W2VSi6 (C222)

W2VSi6 was built from Ti2VSi6 (C222) by replacing Ti by W.

Method
We optimised the atoms and lattice with plane-wave r2SCAN in our DFT code, keeping the symmetry. For comparison we relaxed it with PBEsol (our DFT code).

Computing times, on virtual CPUs of a shared AMD EPYC server
Method | k-points | One run
r2SCAN (our DFT code) | 7×7×5 | 48 s on 1 CPU
PBEsol (our DFT code) | 7×7×5 | 27 s on 1 CPU
OFR2 (VASP) | 7×7×5 | not given
LAK (VASP) | 7×7×5 | not given
HSE06 (our DFT code) | 7×7×5 | 69 s on 4 CPUs
PBEsol+DMFT (w2dynamics) | 8×8×6 | not given
One run is the wall time to compute the 9-atom cell from scratch, at fixed geometry with those k-points, plus any analysis of its bands, orbitals and charges, which differs between methods. DMFT's k-points and times are for primitive cells, which can have fewer atoms, and one run covers its bands and all the iterations of its loop.

The resistivity is only the part that phonons cause in a perfect, ordered crystal, by the Boltzmann equation with harmonic phonons and no thermal expansion. In tests, half of 74 compounds measured 1.1 to 2 times r2SCAN's value, or 1.2 to 2.1 times PBEsol's, in part from their defects. A quarter measured more, carbides often several times as much, and a few about a third less than was computed. Spin-orbit coupling is left out, and can matter with W: in tests with Ta, W, Re, Ir and Pt, leaving it out put the resistivity 4 to 36% low. The mean over directions is the inverse of the mean conductivity, and is near a polycrystal's value.

Structure
data_W2VSi6
_symmetry_space_group_name_H-M 'C222'
_symmetry_Int_Tables_number 21
_cell_length_a 4.58
_cell_length_b 7.962
_cell_length_c 6.454
_cell_angle_alpha 90
_cell_angle_beta 90
_cell_angle_gamma 90
loop_
_atom_site_label
_atom_site_fract_x
_atom_site_fract_y
_atom_site_fract_z
Si1 0 0.3397 0
Si2 0.2526 0.08 0.328
W1 0.25 0.25 0.6659
V1 0 0 0

Stability
At 0 K, r2SCAN finds no imaginary vibration in a supercell of 162 atoms.

Properties
Property | Method and value
Formation energy (eV/atom) | r2SCAN gives −0.332, PBEsol gives −0.470
Volume per atom (Å³) | r2SCAN gives 13.08, PBEsol gives 13.04
Resistivity from phonons at 300 K (mean over directions), in μΩ cm | r2SCAN gives 32.0, PBEsol gives 29.8
Bulk modulus (GPa) | PBEsol gives 219

It has no band gap in r2SCAN, and the states at the Fermi level are mainly W d and V d. It has none in HSE06 either. Dynamical mean-field theory (PBEsol+DMFT in w2dynamics; U = 4.9 eV and J = 0.64 eV on V d) describes the paramagnet at 600 K. Such results depend on U and J. The paramagnet is a Fermi liquid. It has a mass enhancement of 1.1 and no large unscreened d moment.